Relaxed structures: Y2BiO2

In Y2BiO2, one O atom in 10 was replaced by C, Cl or Se. All runs used one cell of 25 atoms, in which the atoms and the lattice relaxed.

C substituting for O in Y2BiO2 (I4/mmm), 1 in 10, relaxed in PBEsol (VASP):
25
Lattice="3.8486 -7.6979 -0.0001 7.6973 3.849 -0.0001 -5.773 1.9245 6.8347" pbc="T T T"
Bi 3.88 -3.821 0.005
Bi 7.668 3.823 0.004
Y 1.922 -5.763 2.34
Y 1.921 -1.924 2.312
Y 5.803 -1.925 2.337
Y 1.919 1.914 2.342
Y 5.734 1.924 2.335
O -0.028 -1.927 3.348
O 1.885 -3.791 3.423
O 5.826 -3.813 3.409
O 3.869 -1.922 3.351
O 1.957 -0.058 3.423
O -1.986 -0.036 3.405
O 5.769 0 3.414
C -0.004 1.925 3.416
O 7.691 -1.901 3.479
O 3.848 1.9 3.481
Y 3.855 -3.85 4.49
Y -0.004 -3.814 4.492
Y -0.015 0 4.488
Y 3.845 -0.035 4.494
Y 3.845 3.849 4.517
Bi 1.914 -1.925 6.832
Bi 1.949 1.893 6.825
Bi -1.959 1.952 6.825

Cl substituting for O in Y2BiO2 (I4/mmm), 1 in 10, relaxed in PBEsol (VASP):
{"group": "I-4", "cell": {"a": 8.714, "c": 13.182}, "sites": [["Bi", "2a", 0, 0, 0], ["Bi", "8g", 0.0852, 0.6961, 0.5012], ["Cl", "2d", 0, 0.5, 0.75], ["O", "2c", 0, 0.5, 0.25], ["O", "8g", 0.0948, 0.2019, 0.2492], ["O", "8g", 0.0998, 0.2004, 0.7512], ["Y", "4e", 0, 0, 0.331], ["Y", "8g", 0.1041, 0.6982, 0.1673], ["Y", "8g", 0.1147, 0.7266, 0.8446]]}

Cl substituting for O in Y2BiO2 (I4/mmm), 1 in 10, relaxed in r2SCAN (VASP):
{"group": "I-4", "cell": {"a": 8.792, "c": 13.336}, "sites": [["Bi", "2a", 0, 0, 0], ["Bi", "8g", 0.0809, 0.6941, 0.5007], ["Cl", "2d", 0, 0.5, 0.75], ["O", "2c", 0, 0.5, 0.25], ["O", "8g", 0.0953, 0.2019, 0.2488], ["O", "8g", 0.1, 0.1996, 0.7513], ["Y", "4e", 0, 0, 0.33], ["Y", "8g", 0.1042, 0.6982, 0.168], ["Y", "8g", 0.1144, 0.7273, 0.8446]]}

Se substituting for O in Y2BiO2 (I4/mmm), 1 in 10, relaxed in PBEsol (VASP):
25
Lattice="3.8714 -8.1787 0 7.7056 4.0708 0 -5.7885 2.054 6.562" pbc="T T T"
Bi 7.715 -4.102 0.024
Bi 3.814 -8.004 0.057
Bi 3.91 -4.272 0.057
Y 1.926 -2.049 2.049
Y 5.842 -2.116 2.072
Y 5.716 2.09 2.072
Y 2.005 -6.129 2.372
Y 1.848 2.032 2.372
O 5.779 -0.013 2.947
O -0.026 -2.181 3.047
O 3.879 -1.916 3.047
O 7.724 -2.08 3.194
O 3.834 2.054 3.194
O 2.007 -4.023 3.268
O 5.743 -3.999 3.282
O -1.89 -0.098 3.282
O 1.846 -0.074 3.268
Y -0.036 -4.128 4.158
Y 3.889 0.031 4.158
Y 3.843 4.076 4.297
Y 3.834 -3.53 4.438
Y 0.019 -0.567 4.438
Se -0.009 2.041 4.638
Bi 2.704 1.879 6.488
Bi -2.722 2.203 6.488
